Relaxed structures: TlGaTe2

In TlGaTe2, a fraction x of the Te atoms was replaced by Se. Every composition used one cell of 8 atoms with 4 of these sites, and the atoms and the lattice relaxed.

TlGaTe2 (I4/mcm), relaxed in WC (SIESTA):
{"group": "I4/mcm", "cell": {"a": 8.396, "c": 6.817}, "sites": [["Ga", "4b", 0, 0.5, 0.25], ["Te", "8h", 0.1741, 0.3259, 0], ["Tl", "4a", 0, 0, 0.25]]}

Tl2Ga2Te3Se (Fmm2), relaxed in PBEsol (our DFT code):
{"group": "Fmm2", "cell": {"a": 6.665, "b": 11.636, "c": 11.785}, "sites": [["Ga", "8d", 0.243, 0, 0.996], ["Se", "4a", 0, 0, 0.8406], ["Te", "4a", 0, 0, 0.1743], ["Te", "8c", 0, 0.1739, 0.4977], ["Tl", "8b", 0.25, 0.25, 0.2488]]}

TlGaTeSe (Ima2), relaxed in r2SCAN (our DFT code):
{"group": "Ima2", "cell": {"a": 6.645, "b": 8.436, "c": 8.386}, "sites": [["Ga", "4a", 0, 0, 0.7586], ["Se", "4b", 0.25, 0.1513, 0.9092], ["Te", "4b", 0.25, 0.6709, 0.0832], ["Tl", "4a", 0, 0, 0.249]]}

TlGaTeSe (Ima2), relaxed in WC (SIESTA):
{"group": "Ima2", "cell": {"a": 6.613, "b": 8.25, "c": 8.223}, "sites": [["Ga", "4a", 0, 0, 0.7582], ["Se", "4b", 0.25, 0.1597, 0.9154], ["Te", "4b", 0.25, 0.6774, 0.0761], ["Tl", "4a", 0, 0, 0.2503]]}
